Hg7S2Se2Te3 (C2/m)

This crystal was modelled from Pb7S2Se2Te3 (C2/m; itself made from PbS by substitution) by replacing Pb by Sn, then replacing Sn by Hg.

Method
We optimised the atoms and lattice with plane-wave r2SCAN in our DFT code, keeping the symmetry. We then ran optB88-vdW (VASP) on the result. For comparison we relaxed it with PBEsol (our DFT code) and the machine-learned potential MACE-MPA-0.

Computing times, on virtual CPUs of a shared AMD EPYC server
Method | k-points | One run
r2SCAN (our DFT code) | 8×8×4 | 2.7 min on 2 CPUs
PBEsol (our DFT code) | 8×8×4 | 94 s on 2 CPUs
optB88-vdW (VASP) | 8×8×4 | not given
MS1 (VASP) | 8×8×4 | not given
r2SCAN+SOC (our DFT code) | 8×8×4 | 3.2 min on 12 CPUs
HSE06 (VASP) | 4×4×2 | not given
MACE-MPA-0 | n/a | under 1 s on 1 CPU
One run is the wall time to compute the 14-atom cell from scratch, at fixed geometry with those k-points, plus any analysis of its bands, orbitals and charges, which differs between methods.

A machine-learned potential finds that this structure, once disturbed, distorts and gains at least 83 meV per atom. The formation energy's elemental references include the S8 molecule. The density of states is a broadened average over interpolated bands, and can be 20% or more from the value at the Fermi level itself.

Properties
Formation energy (eV/atom): r2SCAN gives −0.072, PBEsol gives −0.076, MACE-MPA-0 gives −0.028
Volume per atom (Å³): r2SCAN gives 25.04, PBEsol gives 23.99, MACE-MPA-0 gives 26.27
Density of states within 0.4 eV of E_F (states/eV per atom): r2SCAN gives 0.39, PBEsol gives 0.42, optB88-vdW gives 0.44
Highest phonon at Γ (cm⁻¹): r2SCAN gives 188, PBEsol gives 189, MACE-MPA-0 gives 170

It has no band gap in r2SCAN.

Stability
At 0 K, r2SCAN finds it unstable, with imaginary vibration at the zone centre (down to 89i cm⁻¹).

Structure
The crystal is monoclinic, C2/m (No. 12), with a = 18.305 Å, b = 4.047 Å, c = 10.243 Å, β = 112.5°. Its sites are S 4i (0.8526, 0, 0.0605); Se 4i (0.5587, 0, 0.2006); Te 4i (0.2799, 0, 0.3432), 2c (0, 0, 1/2); Hg 2a (0, 0, 0), 4i (0.7109, 0, 0.1188), 4i (0.4246, 0, 0.2638), 4i (0.1381, 0, 0.4150).